Relaxed structures: CrNi5

In CrNi5, every Ni atom was replaced by Cu or Pt. Each began in the structure of CrNi5, and the atoms and the lattice relaxed within its symmetry.

CrNi5 (Cmmm), spin-polarized, relaxed in LDA (GPAW) (doubtful):
{"group": "Cmmm", "cell": {"a": 3.432, "b": 10.265, "c": 3.444}, "sites": [["Cr", "2a", 0, 0, 0], ["Ni", "2c", 0, 0.5, 0.5], ["Ni", "4i", 0, 0.3376, 0], ["Ni", "4j", 0, 0.1657, 0.5]]}

CrCu5 (Cmmm), spin-polarized, relaxed in LDA (GPAW):
{"group": "Cmmm", "cell": {"a": 3.625, "b": 10.598, "c": 3.557}, "sites": [["Cr", "2a", 0, 0, 0], ["Cu", "2c", 0, 0.5, 0.5], ["Cu", "4i", 0, 0.3324, 0], ["Cu", "4j", 0, 0.1687, 0.5]]}

CrPt5 (Cmmm), spin-polarized, relaxed in LDA (GPAW):
{"group": "Cmmm", "cell": {"a": 3.823, "b": 11.553, "c": 3.863}, "sites": [["Cr", "2a", 0, 0, 0], ["Pt", "2c", 0, 0.5, 0.5], ["Pt", "4i", 0, 0.3399, 0], ["Pt", "4j", 0, 0.1636, 0.5]]}

CrCu5 (Cmmm), held on the lattice of CrNi5, spin-polarized, relaxed in PBEsol (VASP) (doubtful):
{"group": "Cmmm", "cell": {"a": 3.469, "b": 10.394, "c": 3.483}, "sites": [["Cr", "2a", 0, 0, 0], ["Cu", "2c", 0, 0.5, 0.5], ["Cu", "4i", 0, 0.3321, 0], ["Cu", "4j", 0, 0.1684, 0.5]]}

CrCu5 (Cmmm), held on the lattice of CrNi5, spin-polarized, relaxed in LDA (GPAW):
{"group": "Cmmm", "cell": {"a": 3.432, "b": 10.265, "c": 3.444}, "sites": [["Cr", "2a", 0, 0, 0], ["Cu", "2c", 0, 0.5, 0.5], ["Cu", "4i", 0, 0.3324, 0], ["Cu", "4j", 0, 0.168, 0.5]]}
